Relaxed structures: Cr2Mn

Biaxial strain was applied to Cr2Mn in the (010) plane. Positive strain is tensile. Indices refer to the conventional cell of the ordered crystal (Cmcm). On the cubic axes of the simpler crystal in which Cr and Mn aren't told apart, (010) is of the type {110}. The atoms and the rest of the lattice relaxed, so that the only stress is the imposed one.

Cr2Mn (Cmcm), relaxed in r2SCAN:
{"group": "Cmcm", "cell": {"a": 2.808, "b": 11.876, "c": 3.976}, "sites": [["Cr", "4c", 0, 0.0847, 0.75], ["Cr", "4c", 0, 0.2526, 0.25], ["Mn", "4c", 0, 0.4187, 0.75]]}

Cr2Mn (Cmcm), relaxed in PBEsol:
{"group": "Cmcm", "cell": {"a": 2.796, "b": 11.811, "c": 3.957}, "sites": [["Cr", "4c", 0, 0.0848, 0.75], ["Cr", "4c", 0, 0.2528, 0.25], ["Mn", "4c", 0, 0.4189, 0.75]]}

Cr2Mn (Cmcm), relaxed in r2SCAN+rVV10:
{"group": "Cmcm", "cell": {"a": 2.801, "b": 11.849, "c": 3.966}, "sites": [["Cr", "4c", 0, 0.0846, 0.75], ["Cr", "4c", 0, 0.2526, 0.25], ["Mn", "4c", 0, 0.4186, 0.75]]}

Cr2Mn (Cmcm), relaxed in HSE06:
{"group": "Cmcm", "cell": {"a": 2.788, "b": 11.81, "c": 3.966}, "sites": [["Cr", "4c", 0, 0.0851, 0.75], ["Cr", "4c", 0, 0.2529, 0.25], ["Mn", "4c", 0, 0.4183, 0.75]]}

Cr2Mn (Cmcm), -1.6% biaxial strain in the (010) plane, relaxed in r2SCAN:
{"group": "Cmcm", "cell": {"a": 2.763, "b": 12.04, "c": 3.912}, "sites": [["Cr", "4c", 0, 0.0844, 0.75], ["Cr", "4c", 0, 0.2526, 0.25], ["Mn", "4c", 0, 0.4186, 0.75]]}

Cr2Mn (Cmcm), -1.6% biaxial strain in the (010) plane, relaxed in PBEsol:
{"group": "Cmcm", "cell": {"a": 2.752, "b": 11.986, "c": 3.893}, "sites": [["Cr", "4c", 0, 0.0844, 0.75], ["Cr", "4c", 0, 0.2525, 0.25], ["Mn", "4c", 0, 0.4187, 0.75]]}

Cr2Mn (Cmcm), -1.6% biaxial strain in the (010) plane, relaxed in r2SCAN+rVV10:
{"group": "Cmcm", "cell": {"a": 2.756, "b": 12.012, "c": 3.903}, "sites": [["Cr", "4c", 0, 0.0843, 0.75], ["Cr", "4c", 0, 0.2525, 0.25], ["Mn", "4c", 0, 0.4186, 0.75]]}

Cr2Mn (Cmcm), -1.6% biaxial strain in the (010) plane, relaxed in HSE06:
{"group": "Cmcm", "cell": {"a": 2.744, "b": 11.951, "c": 3.903}, "sites": [["Cr", "4c", 0, 0.0849, 0.75], ["Cr", "4c", 0, 0.2529, 0.25], ["Mn", "4c", 0, 0.4184, 0.75]]}

Cr2Mn (Cmcm), -0.8% biaxial strain in the (010) plane, relaxed in r2SCAN:
{"group": "Cmcm", "cell": {"a": 2.785, "b": 11.957, "c": 3.944}, "sites": [["Cr", "4c", 0, 0.0845, 0.75], ["Cr", "4c", 0, 0.2526, 0.25], ["Mn", "4c", 0, 0.4186, 0.75]]}

Cr2Mn (Cmcm), -0.8% biaxial strain in the (010) plane, relaxed in PBEsol:
{"group": "Cmcm", "cell": {"a": 2.774, "b": 11.897, "c": 3.925}, "sites": [["Cr", "4c", 0, 0.0846, 0.75], ["Cr", "4c", 0, 0.2527, 0.25], ["Mn", "4c", 0, 0.4188, 0.75]]}

Cr2Mn (Cmcm), -0.8% biaxial strain in the (010) plane, relaxed in r2SCAN+rVV10:
{"group": "Cmcm", "cell": {"a": 2.779, "b": 11.93, "c": 3.935}, "sites": [["Cr", "4c", 0, 0.0845, 0.75], ["Cr", "4c", 0, 0.2525, 0.25], ["Mn", "4c", 0, 0.4186, 0.75]]}

Cr2Mn (Cmcm), -0.8% biaxial strain in the (010) plane, relaxed in HSE06:
{"group": "Cmcm", "cell": {"a": 2.766, "b": 11.88, "c": 3.935}, "sites": [["Cr", "4c", 0, 0.0851, 0.75], ["Cr", "4c", 0, 0.2529, 0.25], ["Mn", "4c", 0, 0.4184, 0.75]]}

Cr2Mn (Cmcm), +0.8% biaxial strain in the (010) plane, relaxed in r2SCAN:
{"group": "Cmcm", "cell": {"a": 2.83, "b": 11.796, "c": 4.008}, "sites": [["Cr", "4c", 0, 0.0848, 0.75], ["Cr", "4c", 0, 0.2527, 0.25], ["Mn", "4c", 0, 0.4187, 0.75]]}

Cr2Mn (Cmcm), +0.8% biaxial strain in the (010) plane, relaxed in PBEsol:
{"group": "Cmcm", "cell": {"a": 2.819, "b": 11.728, "c": 3.988}, "sites": [["Cr", "4c", 0, 0.085, 0.75], ["Cr", "4c", 0, 0.2529, 0.25], ["Mn", "4c", 0, 0.419, 0.75]]}

Cr2Mn (Cmcm), +0.8% biaxial strain in the (010) plane, relaxed in r2SCAN+rVV10:
{"group": "Cmcm", "cell": {"a": 2.823, "b": 11.769, "c": 3.998}, "sites": [["Cr", "4c", 0, 0.0847, 0.75], ["Cr", "4c", 0, 0.2526, 0.25], ["Mn", "4c", 0, 0.4187, 0.75]]}

Cr2Mn (Cmcm), +0.8% biaxial strain in the (010) plane, relaxed in HSE06:
{"group": "Cmcm", "cell": {"a": 2.811, "b": 11.739, "c": 3.998}, "sites": [["Cr", "4c", 0, 0.0852, 0.75], ["Cr", "4c", 0, 0.2529, 0.25], ["Mn", "4c", 0, 0.4182, 0.75]]}

Cr2Mn (Cmcm), +1.6% biaxial strain in the (010) plane, relaxed in r2SCAN:
{"group": "Cmcm", "cell": {"a": 2.852, "b": 11.717, "c": 4.039}, "sites": [["Cr", "4c", 0, 0.0849, 0.75], ["Cr", "4c", 0, 0.2528, 0.25], ["Mn", "4c", 0, 0.4188, 0.75]]}

Cr2Mn (Cmcm), +1.6% biaxial strain in the (010) plane, relaxed in PBEsol:
{"group": "Cmcm", "cell": {"a": 2.841, "b": 11.646, "c": 4.02}, "sites": [["Cr", "4c", 0, 0.0852, 0.75], ["Cr", "4c", 0, 0.253, 0.25], ["Mn", "4c", 0, 0.4191, 0.75]]}

Cr2Mn (Cmcm), +1.6% biaxial strain in the (010) plane, relaxed in r2SCAN+rVV10:
{"group": "Cmcm", "cell": {"a": 2.846, "b": 11.69, "c": 4.03}, "sites": [["Cr", "4c", 0, 0.0848, 0.75], ["Cr", "4c", 0, 0.2527, 0.25], ["Mn", "4c", 0, 0.4187, 0.75]]}

Cr2Mn (Cmcm), +1.6% biaxial strain in the (010) plane, relaxed in HSE06:
{"group": "Cmcm", "cell": {"a": 2.833, "b": 11.671, "c": 4.03}, "sites": [["Cr", "4c", 0, 0.0852, 0.75], ["Cr", "4c", 0, 0.2528, 0.25], ["Mn", "4c", 0, 0.4182, 0.75]]}

Cr2Mn (Cmcm), +1.6% biaxial strain in the (010) plane, other dimensions held, relaxed in r2SCAN:
{"group": "Cmcm", "cell": {"a": 2.852, "b": 11.876, "c": 4.039}, "sites": [["Cr", "4c", 0, 0.0849, 0.75], ["Cr", "4c", 0, 0.2528, 0.25], ["Mn", "4c", 0, 0.4188, 0.75]]}

Cr2Mn (Cmcm), +1.6% biaxial strain in the (010) plane, other dimensions held, relaxed in PBEsol:
{"group": "Cmcm", "cell": {"a": 2.841, "b": 11.811, "c": 4.02}, "sites": [["Cr", "4c", 0, 0.0851, 0.75], ["Cr", "4c", 0, 0.2531, 0.25], ["Mn", "4c", 0, 0.4191, 0.75]]}

Cr2Mn (Cmcm), +1.6% biaxial strain in the (010) plane, other dimensions held, relaxed in r2SCAN+rVV10:
{"group": "Cmcm", "cell": {"a": 2.846, "b": 11.849, "c": 4.03}, "sites": [["Cr", "4c", 0, 0.0848, 0.75], ["Cr", "4c", 0, 0.2527, 0.25], ["Mn", "4c", 0, 0.4187, 0.75]]}

Cr2Mn (Cmcm), +1.6% biaxial strain in the (010) plane, other dimensions held, relaxed in HSE06:
{"group": "Cmcm", "cell": {"a": 2.833, "b": 11.811, "c": 4.03}, "sites": [["Cr", "4c", 0, 0.0853, 0.75], ["Cr", "4c", 0, 0.2529, 0.25], ["Mn", "4c", 0, 0.4182, 0.75]]}
